Relaxed structures: HfTiGe

A uniaxial stress strained HfTiGe along [11-20]. Positive strain is tensile. Indices refer to the conventional cell of the ordered crystal (P-62m). The atoms and the rest of the lattice relaxed, so that the only stress is the imposed one.

HfTiGe (P-62m), relaxed in PBEsol (VASP):
{"group": "P-62m", "cell": {"a": 7.007, "c": 3.651}, "sites": [["Ge", "1a", 0, 0, 0], ["Ge", "2d", "1/3", "2/3", 0.5], ["Hf", "3f", 0, 0.5952, 0], ["Ti", "3g", 0, 0.2512, 0.5]]}

HfTiGe (P-62m), -1% uniaxial strain along [11-20], relaxed in r2SCAN (VASP):
{"group": "Amm2", "cell": {"a": 3.706, "b": 12.219, "c": 6.977}, "sites": [["Ge", "2a", 0, 0, 0], ["Ge", "4e", 0.5, 0.1667, 0.5], ["Hf", "2a", 0, 0, 0.5937], ["Hf", "4d", 0, 0.2028, 0.2024], ["Ti", "2b", 0.5, 0, 0.2499], ["Ti", "4e", 0.5, 0.1247, 0.8758]]}

HfTiGe (P-62m), -1% uniaxial strain along [11-20], relaxed in PBEsol (VASP):
{"group": "Amm2", "cell": {"a": 3.669, "b": 12.149, "c": 6.937}, "sites": [["Ge", "2a", 0, 0, 0], ["Ge", "4e", 0.5, 0.1667, 0.4999], ["Hf", "2a", 0, 0, 0.5939], ["Hf", "4d", 0, 0.2026, 0.2022], ["Ti", "2b", 0.5, 0, 0.251], ["Ti", "4e", 0.5, 0.1252, 0.8754]]}

HfTiGe (P-62m), +1% uniaxial strain along [11-20], relaxed in r2SCAN (VASP):
{"group": "Amm2", "cell": {"a": 3.671, "b": 12.193, "c": 7.118}, "sites": [["Ge", "2a", 0, 0, 0.9999], ["Ge", "4e", 0.5, 0.1667, 0.5], ["Hf", "2a", 0, 0, 0.404], ["Hf", "4d", 0, 0.2024, 0.7972], ["Ti", "2b", 0.5, 0, 0.7497], ["Ti", "4e", 0.5, 0.1254, 0.1259]]}

HfTiGe (P-62m), +1% uniaxial strain along [11-20], relaxed in PBEsol (VASP):
{"group": "Amm2", "cell": {"a": 3.634, "b": 12.122, "c": 7.077}, "sites": [["Ge", "2a", 0, 0, 0.9999], ["Ge", "4e", 0.5, 0.1667, 0.5], ["Hf", "2a", 0, 0, 0.4036], ["Hf", "4d", 0, 0.2022, 0.7974], ["Ti", "2b", 0.5, 0, 0.7486], ["Ti", "4e", 0.5, 0.1259, 0.1266]]}

HfTiGe (P-62m), +2% uniaxial strain along [11-20], relaxed in r2SCAN (VASP):
{"group": "Amm2", "cell": {"a": 3.656, "b": 12.176, "c": 7.188}, "sites": [["Ge", "2a", 0, 0, 0.9996], ["Ge", "4e", 0.5, 0.1667, 0.5001], ["Hf", "2a", 0, 0, 0.403], ["Hf", "4d", 0, 0.2023, 0.797], ["Ti", "2b", 0.5, 0, 0.7494], ["Ti", "4e", 0.5, 0.1256, 0.1269]]}

HfTiGe (P-62m), +2% uniaxial strain along [11-20], relaxed in PBEsol (VASP):
{"group": "Amm2", "cell": {"a": 3.619, "b": 12.104, "c": 7.147}, "sites": [["Ge", "2a", 0, 0, 0.9997], ["Ge", "4e", 0.5, 0.1667, 0.5001], ["Hf", "2a", 0, 0, 0.4024], ["Hf", "4d", 0, 0.202, 0.7971], ["Ti", "2b", 0.5, 0, 0.7484], ["Ti", "4e", 0.5, 0.1262, 0.1276]]}

HfTiGe (P-62m), +2% uniaxial strain along [11-20], other dimensions held, relaxed in r2SCAN (VASP):
{"group": "Amm2", "cell": {"a": 3.688, "b": 12.206, "c": 7.188}, "sites": [["Ge", "2a", 0, 0, 0.9997], ["Ge", "4e", 0.5, 0.1666, 0.5001], ["Hf", "2a", 0, 0, 0.4034], ["Hf", "4d", 0, 0.2024, 0.797], ["Ti", "2b", 0.5, 0, 0.7502], ["Ti", "4e", 0.5, 0.1252, 0.1263]]}

HfTiGe (P-62m), +2% uniaxial strain along [11-20], other dimensions held, relaxed in PBEsol (VASP):
{"group": "Amm2", "cell": {"a": 3.651, "b": 12.137, "c": 7.147}, "sites": [["Ge", "2a", 0, 0, 0.9998], ["Ge", "4e", 0.5, 0.1667, 0.5], ["Hf", "2a", 0, 0, 0.4029], ["Hf", "4d", 0, 0.2022, 0.7971], ["Ti", "2b", 0.5, 0, 0.7492], ["Ti", "4e", 0.5, 0.1258, 0.1269]]}
